Relaxed structures: SrRu2GeAs

In SrRu2GeAs, a fraction x of the Ge atoms was replaced by Ga. Every composition used one cell of 10 atoms with 2 of these sites, and the atoms and the lattice relaxed.

SrRu2GeAs (started in I4mm), relaxed in SCAN+rVV10 (VASP):
{"group": "Fmm2", "cell": {"a": 5.999, "b": 6.0, "c": 10.449}, "sites": [["As", "4a", 0, 0, 0.6403], ["Ge", "4a", 0, 0, 0.3587], ["Ru", "8b", 0.25, 0.25, 0.2482], ["Sr", "4a", 0, 0, 0.9998]]}

SrRu2GeAs (I4mm), relaxed in vdW-DF-cx (SIESTA):
{"group": "I4mm", "cell": {"a": 4.262, "c": 10.448}, "sites": [["As", "2a", 0, 0, 0.3658], ["Ge", "2a", 0, 0, 0.6353], ["Ru", "4b", 0, 0.5, 0.2516], ["Sr", "2a", 0, 0, 0.0005]]}

Sr2Ru4GaGeAs2 (Amm2), relaxed in PBEsol (our DFT code) (doubtful: it relaxed to a cell whose proportions differ from the given one's by over 8%):
{"group": "Amm2", "cell": {"a": 6.013, "b": 6.018, "c": 10.343}, "sites": [["As", "2a", 0, 0, 0.6408], ["As", "2b", 0.5, 0, 0.136], ["Ga", "2b", 0.5, 0, 0.8629], ["Ge", "2a", 0, 0, 0.3635], ["Ru", "8f", 0.2472, 0.2458, 0.2472], ["Sr", "2a", 0, 0, 0.998], ["Sr", "2b", 0.5, 0, 0.5006]]}

Sr2Ru4GaGeAs2 (Amm2), relaxed in LDA (VASP):
{"group": "Amm2", "cell": {"a": 5.977, "b": 5.983, "c": 10.25}, "sites": [["As", "2a", 0, 0, 0.6399], ["As", "2b", 0.5, 0, 0.1348], ["Ga", "2b", 0.5, 0, 0.8637], ["Ge", "2a", 0, 0, 0.3642], ["Ru", "8f", 0.2478, 0.2461, 0.2473], ["Sr", "2a", 0, 0, 0.9981], ["Sr", "2b", 0.5, 0, 0.5004]]}

Sr2Ru4GaGeAs2 (Amm2), relaxed in SCAN+rVV10 (VASP):
{"group": "Amm2", "cell": {"a": 6.032, "b": 6.037, "c": 10.366}, "sites": [["As", "2a", 0, 0, 0.6445], ["As", "2b", 0.5, 0, 0.1396], ["Ga", "2b", 0.5, 0, 0.8597], ["Ge", "2a", 0, 0, 0.359], ["Ru", "8f", 0.2478, 0.246, 0.2474], ["Sr", "2a", 0, 0, 0.9978], ["Sr", "2b", 0.5, 0, 0.5003]]}

Sr2Ru4GaGeAs2 (Amm2), relaxed in r2SCAN+SOC (our DFT code):
{"group": "Amm2", "cell": {"a": 6.056, "b": 6.062, "c": 10.501}, "sites": [["As", "2a", 0, 0, 0.3558], ["As", "2b", 0.5, 0, 0.8614], ["Ga", "2b", 0.5, 0, 0.1422], ["Ge", "2a", 0, 0, 0.639], ["Ru", "8f", 0.2465, 0.2449, 0.7525], ["Sr", "2a", 0, 0, 0.0023], ["Sr", "2b", 0.5, 0, 0.499]]}

Sr2Ru4GaGeAs2 (Amm2), relaxed in HSE06 (our DFT code):
{"group": "Amm2", "cell": {"a": 6.076, "b": 6.083, "c": 10.352}, "sites": [["As", "2a", 0, 0, 0.3526], ["As", "2b", 0.5, 0, 0.8576], ["Ga", "2b", 0.5, 0, 0.1463], ["Ge", "2a", 0, 0, 0.6394], ["Ru", "8f", 0.2446, 0.2435, 0.7529], ["Sr", "2a", 0, 0, 0.0034], ["Sr", "2b", 0.5, 0, 0.4987]]}

Sr2Ru4GaGeAs2 (Amm2), relaxed in vdW-DF-cx (SIESTA):
{"group": "Amm2", "cell": {"a": 6.052, "b": 6.058, "c": 10.376}, "sites": [["As", "2a", 0, 0, 0.6381], ["As", "2b", 0.5, 0, 0.1326], ["Ga", "2b", 0.5, 0, 0.8651], ["Ge", "2a", 0, 0, 0.3661], ["Ru", "8f", 0.2478, 0.2457, 0.2477], ["Sr", "2a", 0, 0, 0.9977], ["Sr", "2b", 0.5, 0, 0.5]]}

SrRu2GaAs (I4mm), relaxed in r2SCAN (our DFT code):
{"group": "I4mm", "cell": {"a": 4.334, "c": 10.303}, "sites": [["As", "2a", 0, 0, 0.3546], ["Ga", "2a", 0, 0, 0.6414], ["Ru", "4b", 0, 0.5, 0.2531], ["Sr", "2a", 0, 0, 0.0026]]}

SrRu2GaAs (I4mm), relaxed in PBEsol (our DFT code) (doubtful: it relaxed to a cell whose proportions differ from the given one's by over 8%):
{"group": "I4mm", "cell": {"a": 4.29, "c": 10.207}, "sites": [["As", "2a", 0, 0, 0.3588], ["Ga", "2a", 0, 0, 0.6366], ["Ru", "4b", 0, 0.5, 0.2536], ["Sr", "2a", 0, 0, 0.0023]]}

SrRu2GaAs (I4mm), relaxed in LDA (VASP):
{"group": "I4mm", "cell": {"a": 4.258, "c": 10.117}, "sites": [["As", "2a", 0, 0, 0.3604], ["Ga", "2a", 0, 0, 0.6355], ["Ru", "4b", 0, 0.5, 0.2533], ["Sr", "2a", 0, 0, 0.0023]]}

SrRu2GaAs (I4mm), relaxed in HSE06 (our DFT code):
{"group": "I4mm", "cell": {"a": 4.364, "c": 10.138}, "sites": [["As", "2a", 0, 0, 0.3484], ["Ga", "2a", 0, 0, 0.6447], ["Ru", "4b", 0, 0.5, 0.2537], ["Sr", "2a", 0, 0, 0.0043]]}

SrRu2GaAs (started in I4mm), relaxed in vdW-DF-cx (SIESTA):
{"group": "Fmm2", "cell": {"a": 6.091, "b": 6.092, "c": 10.274}, "sites": [["As", "4a", 0, 0, 0.3631], ["Ga", "4a", 0, 0, 0.6336], ["Ru", "8b", 0.25, 0.25, 0.2529], ["Sr", "4a", 0, 0, 0.0023]]}
